Relaxed structures: TiMo2VTe8

Sheets with different numbers of (001) layers were taken from layered TiMo2VTe8, stacked as in the bulk. Indices refer to the conventional cell of the ordered crystal (Pm). Each sheet stands free in vacuum, and its atoms and in-plane lattice relaxed.

A sheet of TiMo2VTe8 (Pm), 1 layer, relaxed in PBE+D3(BJ) (VASP):
12
Lattice="3.3996 0 0 0 6.4392 0 0 0 23.5648" pbc="T T F"
Te 1.7 0.588 6.482
Te 0 3.81 7.109
Mo 0 1.28 8.451
V 1.7 5.395 8.607
Te 1.7 2.93 9.886
Te 0 6.014 10.536
Te 0 2.566 12.927
Te 1.7 5.774 13.591
Ti 1.7 1.827 14.942
Mo 0 4.202 15.068
Te 0 0.225 16.479
Te 1.7 3.531 17.083

A sheet of TiMo2VTe8 (Pm), 2 layers, relaxed in PBE+D3(BJ) (VASP):
24
Lattice="3.4242 0 0 0 6.4367 0 0 0 36.5534" pbc="T T F"
Te 1.712 0.519 6.481
Te 0 3.743 7.12
Mo 0 1.206 8.443
V 1.712 5.325 8.607
Te 1.712 2.856 9.874
Te 0 5.942 10.529
Te 0 2.591 12.918
Te 1.712 5.803 13.586
Ti 1.712 1.866 14.922
Mo 0 4.231 15.064
Te 0 0.254 16.393
Te 1.712 3.552 17.059
Te 1.712 0.362 19.489
Te 0 3.592 20.18
Mo 0 1.059 21.439
V 1.712 5.175 21.601
Te 1.712 2.698 22.884
Te 0 5.789 23.523
Te 0 2.481 25.935
Te 1.712 5.703 26.595
Ti 1.712 1.761 27.945
Mo 0 4.133 28.065
Te 0 0.161 29.458
Te 1.712 3.481 30.075
